BiAsO4 (P-4m2)

BiAsO4 was built from BiVO4 (P-4m2; itself made from HfO2 by substitution) by replacing V by As.

How was it computed?
The geometry is from PBE (VASP, 520 eV cutoff) under symmetry constraints. Values from the machine-learned potential PET-OMAD-S follow a separate relaxation.

Computing times, on virtual CPUs of a shared server
Method | k-points | One run
PBE (VASP) | 11×11×6 | 91 s on 1 CPU
PET-OMAD-S | n/a | under 1 s on 1 CPU
One run is the wall time to compute the 6-atom cell from scratch, at fixed geometry with those k-points, plus any analysis of its bands, orbitals and charges, which differs between methods.

A machine-learned potential finds that this structure, once disturbed, distorts and gains at least 304 meV per atom. The density of states is a broadened average over interpolated bands, and can be 20% or more from the value at the Fermi level itself.

Where are the atoms?
The crystal is tetragonal (P-4m2). Its primitive cell in fractional coordinates:
a, b, c = 3.645, 3.645, 5.995 Å; α, β, γ = 90°, 90°, 90°
O 0 0.5 0.6817
O 0.5 0 0.8644
O 0.5 0 0.3183
O 0 0.5 0.1356
As 0 0 0
Bi 0.5 0.5 0.5

What is known of its stability?
At 0 K, PET-OMAD-S finds it unstable, with imaginary vibration at the zone centre (down to 152i cm⁻¹).

What does the calculation predict?
Formation energy (eV/atom): PBE gives −0.721
Volume per atom (Å³): PBE gives 13.27, PET-OMAD-S gives 12.54
Density of states at E_F (states/eV per atom): PBE gives 0.52

It has no band gap in PBE, and the states at the Fermi level are mainly O p.